Relaxed structures: Mg4NiZn

In Mg4NiZn, one Mg atom in 16 (site 2 of 2) was replaced by Ag, Cd or Au. All runs used one cell of 24 atoms, in which the atoms and the lattice relaxed.

Mg4NiZn (Fmmm), relaxed in PBEsol (our DFT code):
{"group": "Fmmm", "cell": {"a": 8.995, "b": 9.012, "c": 10.822}, "sites": [["Mg", "16m", 0, 0.1724, 0.1371], ["Mg", "16n", 0.1727, 0, 0.363], ["Ni", "8f", 0.25, 0.25, 0.25], ["Zn", "8e", 0.25, 0.25, 0]]}

Mg4NiZn (Fmmm), relaxed in GAM (VASP):
{"group": "Fmmm", "cell": {"a": 9.052, "b": 9.064, "c": 11.092}, "sites": [["Mg", "16m", 0, 0.1634, 0.1375], ["Mg", "16n", 0.1639, 0, 0.3627], ["Ni", "8f", 0.25, 0.25, 0.25], ["Zn", "8e", 0.25, 0.25, 0]]}

Mg4NiZn (Fmmm), relaxed in HSE12 (our DFT code):
{"group": "Fmmm", "cell": {"a": 9.032, "b": 9.064, "c": 10.964}, "sites": [["Mg", "16m", 0, 0.1728, 0.138], ["Mg", "16n", 0.1734, 0, 0.3623], ["Ni", "8f", 0.25, 0.25, 0.25], ["Zn", "8e", 0.25, 0.25, 0]]}

Ag substituting for Mg (site 2 of 2) in Mg4NiZn (Fmmm), 1 in 16, relaxed in PBEsol (our DFT code):
24
Lattice="3.2078 3.1491 -5.3775 3.1491 3.2078 5.3775 6.3261 -6.3261 -0.0687" pbc="T T T"
Zn 6.367 -0.035 -5.374
Mg 8.433 -1.079 -3.955
Mg 4.286 1.049 -3.925
Ni 9.511 -3.165 -2.81
Ni 6.389 0.024 -2.663
Mg 10.661 -1.126 -1.587
Mg 2.087 1.092 -1.56
Mg 7.431 -2.084 -1.54
Mg 4.317 -1.138 -1.524
Mg 5.254 2.079 -1.498
Mg 8.468 1.068 -1.373
Zn 6.363 0.02 0.003
Zn 3.189 3.188 0
Zn 6.348 6.346 0
Mg 7.407 -2.046 1.423
Mg 10.402 -0.867 1.364
Mg 2.092 1.086 1.414
Mg 4.283 -1.104 1.492
Ag 8.382 1.154 1.463
Mg 5.279 2.1 1.452
Ni 9.493 -3.125 2.567
Ni 6.303 -0.002 2.714
Mg 8.412 -1.045 3.837
Mg 4.249 1.132 3.88

Ag substituting for Mg (site 2 of 2) in Mg4NiZn (Fmmm), 1 in 16, relaxed in GAM (VASP):
24
Lattice="3.2257 3.1681 -5.5393 3.1681 3.2257 5.5393 6.3941 -6.3941 -0.0687" pbc="T T T"
Zn 6.409 -0.039 -5.55
Mg 8.558 -1.057 -4.069
Mg 4.262 1.025 -4.032
Ni 9.592 -3.218 -2.844
Ni 6.437 0.024 -2.787
Mg 7.444 -2.153 -1.581
Mg 4.319 -1.122 -1.598
Mg 10.664 -1.073 -1.606
Mg 2.204 0.993 -1.529
Mg 8.57 1.021 -1.513
Mg 5.352 2.144 -1.538
Zn 9.588 -3.189 -0.072
Zn 12.779 0.003 -0.072
Zn 6.404 0.013 -0.011
Mg 10.567 -0.977 1.449
Mg 7.422 -2.136 1.471
Mg 4.212 -1.015 1.474
Ag 8.562 1.029 1.476
Mg 2.119 1.078 1.516
Mg 5.34 2.161 1.507
Ni 9.583 -3.169 2.695
Ni 6.341 -0.014 2.752
Mg 8.518 -1.021 3.958
Mg 4.221 1.07 4.002

Ag substituting for Mg (site 2 of 2) in Mg4NiZn (Fmmm), 1 in 16, relaxed in r2SCAN (our DFT code):
24
Lattice="3.2065 3.1544 -5.4111 3.1544 3.2065 5.4111 6.3377 -6.3377 -0.0612" pbc="T T T"
Zn 6.373 -0.031 -5.41
Mg 8.438 -1.084 -3.972
Mg 4.295 1.059 -3.949
Ni 9.522 -3.172 -2.821
Ni 6.396 0.024 -2.674
Mg 10.676 -1.134 -1.588
Mg 2.084 1.096 -1.566
Mg 7.449 -2.087 -1.541
Mg 4.322 -1.141 -1.537
Mg 5.252 2.076 -1.505
Mg 8.473 1.069 -1.384
Zn 6.366 0.014 0.001
Zn 3.19 3.191 0.004
Zn 6.351 6.351 0.004
Mg 7.419 -2.051 1.439
Mg 10.424 -0.883 1.386
Mg 2.094 1.086 1.427
Mg 4.293 -1.113 1.504
Ag 8.399 1.142 1.472
Mg 5.276 2.092 1.462
Ni 9.507 -3.135 2.59
Ni 6.311 -0.009 2.737
Mg 8.422 -1.062 3.87
Mg 4.259 1.135 3.906

Ag substituting for Mg (site 2 of 2) in Mg4NiZn (Fmmm), 1 in 16, relaxed in HSE06 (our DFT code):
24
Lattice="3.2285 3.1712 -5.4556 3.1712 3.2285 5.4556 6.3683 -6.3683 -0.0676" pbc="T T T"
Zn 6.407 -0.028 -5.456
Mg 8.483 -1.091 -4.002
Mg 4.317 1.068 -3.972
Ni 9.574 -3.182 -2.834
Ni 6.437 0.041 -2.703
Mg 7.483 -2.088 -1.566
Mg 4.357 -1.157 -1.583
Mg 10.722 -1.122 -1.608
Mg 2.109 1.091 -1.575
Mg 5.285 2.092 -1.523
Mg 8.511 1.089 -1.422
Zn 9.574 -3.161 -0.068
Zn 12.761 0.025 -0.068
Zn 6.399 0.022 0
Mg 10.507 -0.908 1.406
Mg 7.462 -2.055 1.454
Mg 4.305 -1.105 1.508
Mg 2.096 1.104 1.455
Ag 8.471 1.129 1.473
Mg 5.303 2.111 1.484
Ni 9.553 -3.145 2.622
Ni 6.33 -0.009 2.753
Mg 8.459 -1.054 3.889
Mg 4.28 1.144 3.933

Ag substituting for Mg (site 2 of 2) in Mg4NiZn (Fmmm), 1 in 16, relaxed in HSE12 (our DFT code):
24
Lattice="3.2231 3.166 -5.4584 3.166 3.2231 5.4584 6.3616 -6.3616 -0.0675" pbc="T T T"
Zn 6.396 -0.03 -5.458
Mg 8.47 -1.093 -4.003
Mg 4.312 1.067 -3.973
Ni 9.561 -3.18 -2.833
Ni 6.429 0.041 -2.705
Mg 7.473 -2.085 -1.568
Mg 4.353 -1.159 -1.588
Mg 10.706 -1.122 -1.608
Mg 2.107 1.087 -1.574
Mg 5.276 2.087 -1.523
Mg 8.498 1.086 -1.428
Zn 9.561 -3.16 -0.068
Zn 12.743 0.022 -0.068
Zn 6.391 0.021 0
Mg 10.498 -0.914 1.409
Mg 7.454 -2.052 1.455
Mg 4.298 -1.103 1.508
Mg 2.092 1.103 1.459
Ag 8.463 1.121 1.471
Mg 5.294 2.106 1.486
Ni 9.54 -3.144 2.626
Ni 6.319 -0.011 2.754
Mg 8.446 -1.056 3.891
Mg 4.274 1.142 3.935

Cd substituting for Mg (site 2 of 2) in Mg4NiZn (Fmmm), 1 in 16, relaxed in PBEsol (our DFT code):
24
Lattice="3.1934 3.1733 -5.3948 3.1733 3.1934 5.3948 6.3656 -6.3656 -0.0234" pbc="T T T"
Mg 8.457 -1.095 -3.933
Mg 4.288 1.086 -3.926
Ni 9.55 -3.185 -2.753
Ni 6.386 0.009 -2.664
Mg 7.471 -2.097 -1.501
Mg 4.286 -1.102 -1.484
Mg 10.683 -1.133 -1.533
Mg 2.08 1.103 -1.526
Mg 5.265 2.084 -1.487
Mg 8.478 1.072 -1.423
Zn 3.188 -3.181 -0.005
Zn 6.364 -0.005 -0.005
Zn 3.186 3.186 0
Zn 6.364 6.364 0
Mg 10.558 -1.008 1.431
Mg 2.105 1.078 1.443
Mg 7.452 -2.08 1.461
Mg 4.302 -1.119 1.505
Cd 8.437 1.113 1.478
Mg 5.271 2.089 1.468
Ni 9.542 -3.174 2.642
Ni 6.348 -0.009 2.731
Mg 8.454 -1.094 3.894
Mg 4.273 1.112 3.907

Cd substituting for Mg (site 2 of 2) in Mg4NiZn (Fmmm), 1 in 16, relaxed in GAM (VASP):
24
Lattice="3.206 3.2182 -5.5397 3.2182 3.206 5.5397 6.4169 -6.4169 0.0143" pbc="T T T"
Zn 9.621 -3.188 -5.506
Mg 8.575 -1.03 -4.003
Mg 4.261 1.065 -4.011
Ni 6.423 0.023 -2.789
Ni 9.626 -3.194 -2.72
Mg 4.313 -1.101 -1.588
Mg 8.514 1.123 -1.569
Mg 7.47 -2.152 -1.512
Mg 10.618 -0.981 -1.452
Mg 2.218 0.994 -1.464
Mg 5.363 2.173 -1.514
Zn 3.213 -3.189 -0.013
Zn 9.619 -3.203 0.034
Zn 6.401 -0.001 -0.013
Cd 8.69 0.946 1.445
Mg 7.461 -2.157 1.537
Mg 4.205 -0.993 1.477
Mg 5.366 2.157 1.528
Mg 10.769 -1.133 1.594
Mg 2.113 1.099 1.579
Ni 9.624 -3.208 2.819
Ni 6.407 -0.005 2.75
Mg 8.582 -1.052 4.028
Mg 4.257 1.055 4.025

Cd substituting for Mg (site 2 of 2) in Mg4NiZn (Fmmm), 1 in 16, relaxed in r2SCAN (our DFT code):
24
Lattice="3.1924 3.1778 -5.4281 3.1778 3.1924 5.4281 6.378 -6.378 -0.017" pbc="T T T"
Mg 8.464 -1.102 -3.952
Mg 4.296 1.094 -3.949
Ni 9.563 -3.193 -2.764
Ni 6.393 0.007 -2.674
Mg 7.487 -2.101 -1.504
Mg 4.289 -1.104 -1.493
Mg 10.7 -1.145 -1.536
Mg 2.077 1.109 -1.533
Mg 5.263 2.081 -1.495
Mg 8.484 1.071 -1.433
Zn 3.196 -3.184 -0.006
Zn 9.563 -3.189 -0.015
Zn 6.369 -0.011 -0.006
Zn 12.745 -0.008 -0.015
Mg 10.583 -1.028 1.449
Mg 7.465 -2.087 1.476
Mg 4.313 -1.128 1.519
Mg 2.107 1.078 1.454
Cd 8.449 1.107 1.489
Mg 5.269 2.081 1.479
Ni 9.556 -3.185 2.664
Ni 6.356 -0.016 2.754
Mg 8.464 -1.109 3.924
Mg 4.282 1.115 3.933

Cd substituting for Mg (site 2 of 2) in Mg4NiZn (Fmmm), 1 in 16, relaxed in HSE06 (our DFT code):
24
Lattice="3.2108 3.1986 -5.4698 3.1986 3.2108 5.4698 6.4084 -6.4084 -0.0142" pbc="T T T"
Mg 8.507 -1.105 -3.974
Mg 4.317 1.104 -3.969
Ni 9.613 -3.202 -2.772
Ni 6.429 0.019 -2.699
Mg 7.522 -2.102 -1.522
Mg 4.32 -1.115 -1.52
Mg 10.748 -1.134 -1.547
Mg 2.095 1.11 -1.544
Mg 8.521 1.093 -1.461
Mg 5.295 2.097 -1.511
Zn 6.408 -6.407 -0.015
Zn 3.209 -3.199 -0.003
Zn 9.612 -3.203 -0.015
Zn 6.404 -0.004 -0.003
Mg 7.508 -2.092 1.496
Mg 4.331 -1.126 1.531
Mg 10.657 -1.043 1.475
Mg 2.115 1.09 1.48
Cd 8.509 1.105 1.496
Mg 5.299 2.098 1.501
Ni 9.605 -3.198 2.698
Ni 6.384 -0.014 2.771
Mg 8.506 -1.106 3.948
Mg 4.307 1.121 3.959

Cd substituting for Mg (site 2 of 2) in Mg4NiZn (Fmmm), 1 in 16, relaxed in HSE12 (our DFT code):
24
Lattice="3.2053 3.1944 -5.4705 3.1944 3.2053 5.4705 6.4025 -6.4025 -0.0127" pbc="T T T"
Mg 8.496 -1.106 -3.973
Mg 4.312 1.103 -3.968
Ni 9.602 -3.2 -2.769
Ni 6.421 0.018 -2.699
Mg 7.512 -2.1 -1.522
Mg 4.317 -1.117 -1.521
Mg 10.734 -1.134 -1.547
Mg 2.093 1.107 -1.544
Mg 8.509 1.091 -1.463
Mg 5.287 2.092 -1.511
Zn 6.403 -6.4 -0.014
Zn 3.204 -3.198 -0.001
Zn 9.6 -3.203 -0.014
Zn 6.398 -0.004 -0.001
Mg 7.501 -2.09 1.498
Mg 4.326 -1.126 1.532
Mg 10.648 -1.048 1.478
Mg 2.112 1.088 1.481
Cd 8.5 1.099 1.497
Mg 5.291 2.094 1.502
Ni 9.594 -3.197 2.701
Ni 6.376 -0.016 2.771
Mg 8.495 -1.107 3.948
Mg 4.303 1.118 3.96

Au substituting for Mg (site 2 of 2) in Mg4NiZn (Fmmm), 1 in 16, relaxed in PBEsol (our DFT code):
24
Lattice="3.208 3.1419 -5.3617 3.1419 3.208 5.3617 6.3268 -6.3268 -0.0774" pbc="T T T"
Zn 6.366 -0.051 -5.353
Mg 8.436 -1.081 -3.952
Mg 4.285 1.034 -3.92
Ni 9.509 -3.171 -2.829
Ni 6.386 0.011 -2.645
Mg 7.426 -2.097 -1.551
Mg 10.668 -1.143 -1.608
Mg 2.076 1.099 -1.584
Mg 4.313 -1.138 -1.506
Mg 5.249 2.073 -1.5
Mg 8.474 1.051 -1.33
Zn 9.515 -3.137 -0.081
Zn 12.662 0.01 -0.081
Zn 6.368 0.017 0.008
Mg 10.342 -0.817 1.331
Mg 7.398 -2.053 1.41
Mg 2.104 1.071 1.391
Mg 5.283 2.098 1.442
Mg 4.295 -1.12 1.509
Au 8.378 1.147 1.481
Ni 9.488 -3.126 2.532
Ni 6.306 -0.003 2.717
Mg 8.414 -1.043 3.811
Mg 4.244 1.134 3.862

Au substituting for Mg (site 2 of 2) in Mg4NiZn (Fmmm), 1 in 16, relaxed in GAM (VASP):
24
Lattice="3.2295 3.1573 -5.5265 3.1573 3.2295 5.5265 6.3937 -6.3937 -0.0862" pbc="T T T"
Zn 6.408 -0.064 -5.53
Mg 8.562 -1.064 -4.073
Mg 4.264 1.016 -4.028
Ni 9.588 -3.227 -2.877
Ni 6.439 0.011 -2.771
Mg 10.691 -1.111 -1.652
Mg 7.44 -2.161 -1.597
Mg 4.306 -1.113 -1.571
Mg 2.185 1.009 -1.559
Mg 8.598 0.982 -1.474
Mg 5.35 2.133 -1.54
Zn 9.587 -3.185 -0.099
Zn 6.415 0.015 -0.003
Mg 10.496 -0.916 1.397
Mg 7.415 -2.139 1.453
Mg 4.233 -1.04 1.494
Mg 2.14 1.054 1.481
Au 8.519 1.061 1.497
Mg 5.334 2.159 1.498
Ni 9.578 -3.165 2.65
Ni 6.34 -0.016 2.755
Mg 8.512 -1.017 3.93
Mg 4.218 1.073 3.987
Zn 9.536 -3.164 5.427

Au substituting for Mg (site 2 of 2) in Mg4NiZn (Fmmm), 1 in 16, relaxed in r2SCAN (our DFT code):
24
Lattice="3.209 3.1437 -5.394 3.1437 3.209 5.394 6.339 -6.339 -0.0767" pbc="T T T"
Zn 6.375 -0.051 -5.389
Mg 8.443 -1.088 -3.973
Mg 4.297 1.038 -3.945
Ni 9.521 -3.181 -2.853
Ni 6.396 0.008 -2.654
Mg 7.446 -2.102 -1.557
Mg 10.689 -1.16 -1.622
Mg 2.073 1.103 -1.598
Mg 4.317 -1.141 -1.518
Mg 5.246 2.069 -1.509
Mg 8.484 1.045 -1.333
Zn 9.529 -3.146 -0.075
Zn 12.675 0 -0.075
Zn 6.371 0.01 0.005
Mg 10.347 -0.818 1.341
Mg 7.408 -2.058 1.421
Mg 2.108 1.068 1.396
Mg 5.282 2.089 1.449
Mg 4.305 -1.129 1.524
Au 8.386 1.143 1.494
Ni 9.501 -3.136 2.541
Ni 6.312 -0.01 2.74
Mg 8.423 -1.061 3.837
Mg 4.251 1.139 3.885

Au substituting for Mg (site 2 of 2) in Mg4NiZn (Fmmm), 1 in 16, relaxed in HSE06 (our DFT code):
24
Lattice="3.2315 3.1566 -5.436 3.1566 3.2315 5.436 6.368 -6.368 -0.0883" pbc="T T T"
Zn 6.403 -0.058 -5.428
Mg 8.486 -1.099 -4.007
Mg 4.316 1.044 -3.966
Ni 9.571 -3.191 -2.869
Ni 6.436 0.023 -2.683
Mg 7.473 -2.102 -1.588
Mg 4.355 -1.161 -1.564
Mg 10.735 -1.152 -1.65
Mg 2.096 1.099 -1.612
Mg 5.278 2.079 -1.526
Mg 8.522 1.06 -1.369
Zn 9.571 -3.161 -0.092
Zn 12.743 0.011 -0.092
Zn 6.409 0.022 0.008
Mg 10.415 -0.833 1.35
Mg 7.449 -2.061 1.429
Mg 2.114 1.08 1.422
Mg 4.321 -1.127 1.527
Au 8.447 1.135 1.489
Mg 5.307 2.109 1.47
Ni 9.542 -3.146 2.567
Ni 6.328 -0.01 2.753
Mg 8.453 -1.047 3.848
Mg 4.271 1.147 3.91

Au substituting for Mg (site 2 of 2) in Mg4NiZn (Fmmm), 1 in 16, relaxed in HSE12 (our DFT code):
24
Lattice="3.2277 3.1512 -5.4375 3.1512 3.2277 5.4375 6.3616 -6.3616 -0.0903" pbc="T T T"
Zn 6.393 -0.062 -5.429
Mg 8.474 -1.101 -4.009
Mg 4.312 1.043 -3.966
Ni 9.561 -3.189 -2.87
Ni 6.429 0.023 -2.685
Mg 10.721 -1.153 -1.653
Mg 7.464 -2.1 -1.591
Mg 4.354 -1.164 -1.569
Mg 2.095 1.094 -1.612
Mg 5.271 2.075 -1.527
Mg 8.511 1.057 -1.374
Zn 9.559 -3.159 -0.095
Zn 12.727 0.01 -0.095
Zn 6.403 0.024 0.008
Mg 7.442 -2.057 1.429
Mg 10.406 -0.838 1.35
Mg 2.11 1.079 1.424
Mg 4.314 -1.125 1.526
Au 8.439 1.129 1.487
Mg 5.298 2.105 1.471
Ni 9.529 -3.144 2.567
Ni 6.317 -0.012 2.753
Mg 8.44 -1.047 3.847
Mg 4.266 1.146 3.911
